Relaxed structures: W2S3Se

In W2S3Se, a fraction x of the Se atoms was replaced by Te. Every composition used one cell of 12 atoms with 2 of these sites, and the atoms and the lattice relaxed.

W2S3Se (P2/m), relaxed in r2SCAN+D3(BJ) (VASP):
{"group": "P2/m", "cell": {"a": 5.538, "b": 3.201, "c": 12.601, "beta": 90.5}, "sites": [["S", "2m", 0.3314, 0, 0.8771], ["S", "2n", 0.1697, 0.5, 0.1207], ["S", "2n", 0.1736, 0.5, 0.3672], ["Se", "2m", 0.3253, 0, 0.6195], ["W", "2m", 0.3357, 0, 0.2445], ["W", "2n", 0.1593, 0.5, 0.7556]]}

W2S3Se (P2/m), relaxed in BEEF-vdW (VASP):
{"group": "P2/m", "cell": {"a": 5.58, "b": 3.225, "c": 13.535, "beta": 90.62}, "sites": [["S", "2m", 0.3306, 0, 0.8695], ["S", "2n", 0.1702, 0.5, 0.1282], ["S", "2n", 0.1757, 0.5, 0.3597], ["Se", "2m", 0.3237, 0, 0.6271], ["W", "2m", 0.3368, 0, 0.2445], ["W", "2n", 0.158, 0.5, 0.7555]]}

W2S3Se (P2/m), relaxed in optB88-vdW (SIESTA):
{"group": "P2/m", "cell": {"a": 5.602, "b": 3.24, "c": 12.679, "beta": 90.67}, "sites": [["S", "2m", 0.3306, 0, 0.8784], ["S", "2n", 0.1699, 0.5, 0.1189], ["S", "2n", 0.1757, 0.5, 0.3675], ["Se", "2m", 0.3229, 0, 0.6175], ["W", "2m", 0.3367, 0, 0.2439], ["W", "2n", 0.1577, 0.5, 0.7562]]}

W4S6TeSe (Pm), relaxed in r2SCAN+D3(BJ) (VASP):
{"group": "Pm", "cell": {"a": 5.569, "b": 3.229, "c": 12.845, "beta": 91.16}, "sites": [["S", "1a", 0.3281, 0, 0.8799], ["S", "1a", 0.6725, 0, 0.1218], ["S", "1b", 0.1735, 0.5, 0.1194], ["S", "1b", 0.1835, 0.5, 0.3598], ["S", "1b", 0.8164, 0.5, 0.6431], ["S", "1b", 0.8256, 0.5, 0.8845], ["Se", "1a", 0.6858, 0, 0.3736], ["Te", "1a", 0.3146, 0, 0.6114], ["W", "1a", 0.3427, 0, 0.2404], ["W", "1a", 0.6602, 0, 0.7627], ["W", "1b", 0.1498, 0.5, 0.7632], ["W", "1b", 0.8474, 0.5, 0.2402]]}

W4S6TeSe (Pm), relaxed in rev-vdW-DF2 (VASP):
{"group": "Pm", "cell": {"a": 5.57, "b": 3.231, "c": 12.851, "beta": 91.17}, "sites": [["S", "1a", 0.3279, 0, 0.8812], ["S", "1a", 0.6727, 0, 0.1206], ["S", "1b", 0.1739, 0.5, 0.1183], ["S", "1b", 0.1839, 0.5, 0.361], ["S", "1b", 0.816, 0.5, 0.6418], ["S", "1b", 0.8253, 0.5, 0.8855], ["Se", "1a", 0.6864, 0, 0.3753], ["Te", "1a", 0.3139, 0, 0.6096], ["W", "1a", 0.3431, 0, 0.2405], ["W", "1a", 0.6596, 0, 0.7626], ["W", "1b", 0.1498, 0.5, 0.7633], ["W", "1b", 0.8476, 0.5, 0.2403]]}

W4S6TeSe (Pm), relaxed in BEEF-vdW (VASP):
{"group": "Pm", "cell": {"a": 5.61, "b": 3.254, "c": 13.703, "beta": 91.33}, "sites": [["S", "1a", 0.3276, 0, 0.8716], ["S", "1a", 0.673, 0, 0.13], ["S", "1b", 0.1739, 0.5, 0.1276], ["S", "1b", 0.1859, 0.5, 0.355], ["S", "1b", 0.8143, 0.5, 0.648], ["S", "1b", 0.8253, 0.5, 0.8761], ["Se", "1a", 0.6873, 0, 0.3684], ["Te", "1a", 0.3126, 0, 0.6172], ["W", "1a", 0.3436, 0, 0.242], ["W", "1a", 0.659, 0, 0.7609], ["W", "1b", 0.1486, 0.5, 0.7613], ["W", "1b", 0.8489, 0.5, 0.242]]}

W4S6TeSe (Pm), relaxed in optB88-vdW (SIESTA):
{"group": "Pm", "cell": {"a": 5.63, "b": 3.271, "c": 12.938, "beta": 91.46}, "sites": [["S", "1a", 0.327, 0, 0.8814], ["S", "1a", 0.6736, 0, 0.1204], ["S", "1b", 0.174, 0.5, 0.1175], ["S", "1b", 0.1872, 0.5, 0.3596], ["S", "1b", 0.8128, 0.5, 0.6434], ["S", "1b", 0.8251, 0.5, 0.8863], ["Se", "1a", 0.6897, 0, 0.3753], ["Te", "1a", 0.3104, 0, 0.6094], ["W", "1a", 0.3445, 0, 0.2396], ["W", "1a", 0.6581, 0, 0.7636], ["W", "1b", 0.1477, 0.5, 0.7641], ["W", "1b", 0.8498, 0.5, 0.2395]]}

W2S3Te (P2/m), relaxed in rev-vdW-DF2 (VASP):
{"group": "P2/m", "cell": {"a": 5.601, "b": 3.26, "c": 13.014, "beta": 92.4}, "sites": [["S", "2m", 0.3221, 0, 0.8811], ["S", "2n", 0.1802, 0.5, 0.1142], ["S", "2n", 0.2013, 0.5, 0.3535], ["Te", "2m", 0.2946, 0, 0.6138], ["W", "2m", 0.3518, 0, 0.2352], ["W", "2n", 0.1385, 0.5, 0.7653]]}

W2S3Te (P2/m), relaxed in BEEF-vdW (VASP):
{"group": "P2/m", "cell": {"a": 5.643, "b": 3.283, "c": 13.831, "beta": 92.44}, "sites": [["S", "2m", 0.3219, 0, 0.8714], ["S", "2n", 0.1803, 0.5, 0.1239], ["S", "2n", 0.2018, 0.5, 0.3488], ["Te", "2m", 0.2949, 0, 0.6205], ["W", "2m", 0.3514, 0, 0.2376], ["W", "2n", 0.1376, 0.5, 0.7627]]}
